Relaxed structures: MgO

A uniaxial stress strained MgO along [111]. Positive strain is tensile. The atoms and the rest of the lattice relaxed, so that the only stress is the imposed one.

MgO (Fm-3m), relaxed in WC (ABINIT):
{"group": "Fm-3m", "cell": {"a": 4.219}, "sites": [["Mg", "4a", 0, 0, 0], ["O", "4b", 0, 0, 0.5]]}

MgO (Fm-3m), relaxed in LC-ωPBE (VASP):
{"group": "Fm-3m", "cell": {"a": 4.196}, "sites": [["Mg", "4a", 0, 0, 0], ["O", "4b", 0, 0, 0.5]]}

MgO (Fm-3m), +0.5% uniaxial strain along [111], relaxed in r2SCAN (VASP):
{"group": "R-3m", "cell": {"a": 2.964, "c": 7.302}, "sites": [["Mg", "3a", 0, 0, 0], ["O", "3b", 0, 0, 0.5]]}

MgO (Fm-3m), +0.5% uniaxial strain along [111], relaxed in PBEsol (Quantum ESPRESSO):
{"group": "R-3m", "cell": {"a": 2.979, "c": 7.339}, "sites": [["Mg", "3a", 0, 0, 0], ["O", "3b", 0, 0, 0.5]]}

MgO (Fm-3m), +0.5% uniaxial strain along [111], relaxed in WC (ABINIT):
{"group": "R-3m", "cell": {"a": 2.981, "c": 7.345}, "sites": [["Mg", "3a", 0, 0, 0], ["O", "3b", 0, 0, 0.5]]}

MgO (Fm-3m), +0.5% uniaxial strain along [111], relaxed in LC-ωPBE (VASP):
{"group": "R-3m", "cell": {"a": 2.965, "c": 7.304}, "sites": [["Mg", "3a", 0, 0, 0], ["O", "3b", 0, 0, 0.5]]}

MgO (Fm-3m), +0.5% uniaxial strain along [111], relaxed in HSE06 (VASP):
{"group": "R-3m", "cell": {"a": 2.967, "c": 7.309}, "sites": [["Mg", "3a", 0, 0, 0], ["O", "3b", 0, 0, 0.5]]}

MgO (Fm-3m), +0.5% uniaxial strain along [111], relaxed in LDA (SIESTA):
{"group": "R-3m", "cell": {"a": 2.957, "c": 7.284}, "sites": [["Mg", "3a", 0, 0, 0], ["O", "3b", 0, 0, 0.5]]}

MgO (Fm-3m), +1% uniaxial strain along [111], relaxed in r2SCAN (VASP):
{"group": "R-3m", "cell": {"a": 2.962, "c": 7.338}, "sites": [["Mg", "3a", 0, 0, 0], ["O", "3b", 0, 0, 0.5]]}

MgO (Fm-3m), +1% uniaxial strain along [111], relaxed in WC (ABINIT):
{"group": "R-3m", "cell": {"a": 2.979, "c": 7.381}, "sites": [["Mg", "3a", 0, 0, 0], ["O", "3b", 0, 0, 0.5]]}

MgO (Fm-3m), +1% uniaxial strain along [111], relaxed in LC-ωPBE (VASP):
{"group": "R-3m", "cell": {"a": 2.962, "c": 7.34}, "sites": [["Mg", "3a", 0, 0, 0], ["O", "3b", 0, 0, 0.5]]}

MgO (Fm-3m), +1% uniaxial strain along [111], relaxed in HSE06 (VASP):
{"group": "R-3m", "cell": {"a": 2.965, "c": 7.346}, "sites": [["Mg", "3a", 0, 0, 0], ["O", "3b", 0, 0, 0.5]]}

MgO (Fm-3m), +1% uniaxial strain along [111], relaxed in LDA (SIESTA):
{"group": "R-3m", "cell": {"a": 2.955, "c": 7.32}, "sites": [["Mg", "3a", 0, 0, 0], ["O", "3b", 0, 0, 0.5]]}

MgO (Fm-3m), +1.5% uniaxial strain along [111], relaxed in r2SCAN (VASP):
{"group": "R-3m", "cell": {"a": 2.96, "c": 7.375}, "sites": [["Mg", "3a", 0, 0, 0], ["O", "3b", 0, 0, 0.5]]}

MgO (Fm-3m), +1.5% uniaxial strain along [111], relaxed in PBEsol (Quantum ESPRESSO):
{"group": "R-3m", "cell": {"a": 2.975, "c": 7.412}, "sites": [["Mg", "3a", 0, 0, 0], ["O", "3b", 0, 0, 0.5]]}

MgO (Fm-3m), +1.5% uniaxial strain along [111], relaxed in WC (ABINIT):
{"group": "R-3m", "cell": {"a": 2.977, "c": 7.418}, "sites": [["Mg", "3a", 0, 0, 0], ["O", "3b", 0, 0, 0.5]]}

MgO (Fm-3m), +1.5% uniaxial strain along [111], relaxed in LC-ωPBE (VASP):
{"group": "R-3m", "cell": {"a": 2.96, "c": 7.376}, "sites": [["Mg", "3a", 0, 0, 0], ["O", "3b", 0, 0, 0.5]]}

MgO (Fm-3m), +1.5% uniaxial strain along [111], relaxed in HSE06 (VASP):
{"group": "R-3m", "cell": {"a": 2.963, "c": 7.382}, "sites": [["Mg", "3a", 0, 0, 0], ["O", "3b", 0, 0, 0.5]]}

MgO (Fm-3m), +1.5% uniaxial strain along [111], relaxed in LDA (SIESTA):
{"group": "R-3m", "cell": {"a": 2.953, "c": 7.357}, "sites": [["Mg", "3a", 0, 0, 0], ["O", "3b", 0, 0, 0.5]]}

MgO (Fm-3m), +1.5% uniaxial strain along [111], other dimensions held, relaxed in r2SCAN (VASP):
{"group": "R-3m", "cell": {"a": 2.966, "c": 7.375}, "sites": [["Mg", "3a", 0, 0, 0], ["O", "3b", 0, 0, 0.5]]}

MgO (Fm-3m), +1.5% uniaxial strain along [111], other dimensions held, relaxed in PBEsol (Quantum ESPRESSO):
{"group": "R-3m", "cell": {"a": 2.981, "c": 7.412}, "sites": [["Mg", "3a", 0, 0, 0], ["O", "3b", 0, 0, 0.5]]}

MgO (Fm-3m), +1.5% uniaxial strain along [111], other dimensions held, relaxed in WC (ABINIT):
{"group": "R-3m", "cell": {"a": 2.984, "c": 7.418}, "sites": [["Mg", "3a", 0, 0, 0], ["O", "3b", 0, 0, 0.5]]}

MgO (Fm-3m), +1.5% uniaxial strain along [111], other dimensions held, relaxed in LC-ωPBE (VASP):
{"group": "R-3m", "cell": {"a": 2.967, "c": 7.376}, "sites": [["Mg", "3a", 0, 0, 0], ["O", "3b", 0, 0, 0.5]]}

MgO (Fm-3m), +1.5% uniaxial strain along [111], other dimensions held, relaxed in HSE06 (VASP):
{"group": "R-3m", "cell": {"a": 2.969, "c": 7.382}, "sites": [["Mg", "3a", 0, 0, 0], ["O", "3b", 0, 0, 0.5]]}

MgO (Fm-3m), +1.5% uniaxial strain along [111], other dimensions held, relaxed in LDA (SIESTA):
{"group": "R-3m", "cell": {"a": 2.959, "c": 7.357}, "sites": [["Mg", "3a", 0, 0, 0], ["O", "3b", 0, 0, 0.5]]}
